Tetragonal BeK2F4 from first principles

This crystal was built from BeAg2F4 (I-42m) by replacing Ag by K.

The geometry is from r2SCAN (VASP, 520 eV cutoff) under symmetry constraints. Single-point runs followed with the hybrid HSE06 (VASP). Values from PBEsol (GPAW) follow a separate relaxation.

Computing times, on virtual CPUs of a shared AMD EPYC server
Method | k-points | One run
r2SCAN (VASP) | 6×6×6 | not given
PBEsol (GPAW) | 6×6×6 | 79 s on 2 CPUs
SCAN (VASP) | 6×6×6 | not given
HSE06 (VASP) | 4×4×4 | not given
HSE06+BSE (VASP) | 6×6×6 | not given
One run is the wall time to compute the 7-atom cell from scratch, at fixed geometry with those k-points, plus any analysis of its bands, orbitals and charges, which differs between methods. The time of a method with +BSE in its name includes its semilocal bands and screening, but not the run whose gap it borrows.

A machine-learned potential finds that this structure, once disturbed, distorts and gains at least 68 meV per atom. Optical values are for the mean permittivity over polarisations, from direct transitions, broadened by 0.1 eV or more, and lack excitons, local fields and phonons. They have a k-mesh of their own (14×14×14), which can leave them a few per cent off. For HSE06 they come from the transitions of r2SCAN, all moved by the difference between the direct gaps, which can jump by a few tenths of an eV where that gap changes its k-point or its bands. The onset of absorption is not the band gap. In tests on known crystals, it was typically 23% too low in PBEsol and 8% too low in r2SCAN, but 9% too high with the hybrid HSE06. In tests on transparent crystals, the index at 589 nm was typically 11% too high in PBEsol and 6% too high in r2SCAN, and 3 or 4% off with the hybrid HSE06.

The crystal is tetragonal (I-42m). Its primitive cell in extended XYZ format, in Å:
7
Lattice="-3.0956 3.0956 3.1417 3.0956 -3.0956 3.1417 3.0956 3.0956 -3.1417" pbc="T T T"
Be 0 0 0
F -0.896 0.896 0.922
F 0.896 0.896 5.362
F 0.896 -0.896 0.922
F 2.2 2.2 2.22
K 3.096 0 0
K 0 3.096 0

Property | Method and value
Band gap (eV) | r2SCAN gives 7.35, HSE06 gives 8.66, PBEsol gives 6.40
Formation energy (eV/atom) | r2SCAN gives −3.196, PBEsol gives −2.943
Volume per atom (Å³) | r2SCAN gives 17.20, PBEsol gives 17.96
Onset of strong absorption (10 per μm), in eV | r2SCAN gives 8.71, HSE06 gives 9.70, PBEsol gives 7.79
Reflectance at 589 nm (%) | r2SCAN gives 2.1, HSE06 gives 1.9, PBEsol gives 2.4
Refractive index at 589 nm | r2SCAN gives 1.34, HSE06 gives 1.32, PBEsol gives 1.37

In r2SCAN the gap is indirect; the valence edge is mainly F p; the conduction edge is mainly K s and F s. Excitons were added by the Bethe-Salpeter equation (HSE06+BSE, in VASP), on r2SCAN bands moved rigidly to the gap of HSE06. In tests, such excitons' binding energies lay 10 to 90% above those of published calculations. The ions are held still. In a polar crystal their screening weakens the real binding, at times severalfold if it is well under 1 eV. The equation's k-mesh and limited bands can put its refractive index 5% off, or 10% near the absorption edge. HSE06's gap is often 1 to 3 eV too narrow in a wide-gap crystal, and about 1 eV in a thin film, which puts the excitons too low by as much, and an index up to 15% too high. In HSE06+BSE, the lowest direct exciton's binding energy is 2.14 eV, the lowest bright exciton's energy is 6.64 eV, the onset of strong absorption is 6.72 eV and the mean refractive index at 589 nm is 1.36. The binding energy counts from the smallest direct gap, and that exciton is bright.

At 0 K, the machine-learned potential PET-MAD-S 1.6 finds a vibration that is very soft or unstable.